Relaxed structures: Mn5Co3

One point defect at a time was put into Mn5Co3: Mn vacancy (site 2 of 3); Co vacancy (next to 4 Co and 8 Mn). The perfect cell has 32 atoms. Its lattice was held, and the atoms relaxed.

Mn5Co3 (Cmmm), spin-polarized, relaxed in PBEsol (doubtful):
{"group": "Cmmm", "cell": {"a": 6.876, "b": 6.932, "c": 3.447}, "sites": [["Co", "2b", 0, 0.5, 0], ["Co", "4h", 0.247, 0.5, 0.5], ["Mn", "2a", 0, 0, 0], ["Mn", "4e", 0.25, 0.25, 0], ["Mn", "4j", 0, 0.2521, 0.5]]}

A neutral Mn vacancy (site 2 of 3) in Mn5Co3 (Cmmm), 32-atom cell, spin-polarized, relaxed in PBEsol (doubtful):
{"group": "C2/m", "cell": {"a": 13.753, "b": 6.894, "c": 9.764, "beta": 134.77}, "sites": [["Co", "4i", 0.2493, 0, 0.2493], ["Co", "4i", 0.2499, 0.5, 0.2489], ["Co", "8j", 0.126, 0.2497, 0.2505], ["Co", "8j", 0.1269, 0.2493, 0.7512], ["Mn", "2a", 0, 0, 0], ["Mn", "2b", 0, 0.5, 0], ["Mn", "2d", 0, 0.5, 0.5], ["Mn", "4i", 0.0001, 0.5, 0.7493], ["Mn", "4i", 0.0003, 0, 0.7436], ["Mn", "4i", 0.2466, 0.5, 0.4993], ["Mn", "4i", 0.248, 0.5, 0.9976], ["Mn", "8j", 0.1231, 0.2446, 0.5023], ["Mn", "8j", 0.1252, 0.2493, 0.0017]]}

A neutral Co vacancy (next to 4 Co and 8 Mn) in Mn5Co3 (Cmmm), 32-atom cell, spin-polarized, relaxed in PBEsol (doubtful):
{"group": "Fmmm", "cell": {"a": 6.894, "b": 13.753, "c": 13.864}, "sites": [["Co", "4b", 0, 0, 0.5], ["Co", "8c", 0, 0.25, 0.25], ["Co", "16k", 0.25, 0.1266, 0.25], ["Co", "16o", 0.2492, 0.1235, 0], ["Mn", "8h", 0, 0.25, 0.5], ["Mn", "8i", 0, 0, 0.2528], ["Mn", "16j", 0.25, 0.25, 0.1264], ["Mn", "16m", 0, 0.1258, 0.1243], ["Mn", "16m", 0, 0.1258, 0.3751], ["Mn", "16n", 0.2457, 0, 0.1215]]}
